Relaxed structures: Ca4Ir2PdPtN4

In Ca4Ir2PdPtN4, every Pd atom was replaced by Ti, Ni, Ru or Rh. Each began in the structure of Ca4Ir2PdPtN4, and the atoms and the lattice relaxed within its symmetry.

Ca4Ir2TiPtN4 (Fmmm), unstable to distortion according to a learned potential, relaxed in PBEsol (VASP):
{"group": "Fmmm", "cell": {"a": 7.407, "b": 7.838, "c": 13.147}, "sites": [["Ca", "16j", 0.25, 0.25, 0.1253], ["Ir", "8i", 0, 0, 0.2644], ["N", "8d", 0.25, 0, 0.25], ["N", "8h", 0, 0.2416, 0.5], ["Pt", "4a", 0, 0, 0], ["Ti", "4b", 0, 0, 0.5]]}

Ca4Ir2NiPtN4 (Fmmm), relaxed in PBEsol (VASP):
{"group": "Fmmm", "cell": {"a": 7.262, "b": 7.431, "c": 14.123}, "sites": [["Ca", "16j", 0.25, 0.25, 0.1243], ["Ir", "8i", 0, 0, 0.2499], ["N", "8c", 0, 0.25, 0.25], ["N", "8g", 0.2377, 0, 0.5], ["Ni", "4b", 0, 0, 0.5], ["Pt", "4a", 0, 0, 0]]}

Ca4Ir2RuPtN4 (Fmmm), relaxed in PBEsol (VASP):
{"group": "Fmmm", "cell": {"a": 7.463, "b": 7.506, "c": 13.617}, "sites": [["Ca", "16j", 0.25, 0.25, 0.1259], ["Ir", "8i", 0, 0, 0.2573], ["N", "8d", 0.25, 0, 0.25], ["N", "8h", 0, 0.2428, 0.5], ["Pt", "4a", 0, 0, 0], ["Ru", "4b", 0, 0, 0.5]]}

Ca4Ir2RhPtN4 (Fmmm), relaxed in PBEsol (VASP):
{"group": "Fmmm", "cell": {"a": 7.435, "b": 7.469, "c": 13.976}, "sites": [["Ca", "16j", 0.25, 0.25, 0.1255], ["Ir", "8i", 0, 0, 0.2537], ["N", "8d", 0.25, 0, 0.25], ["N", "8h", 0, 0.2469, 0.5], ["Pt", "4a", 0, 0, 0], ["Rh", "4b", 0, 0, 0.5]]}
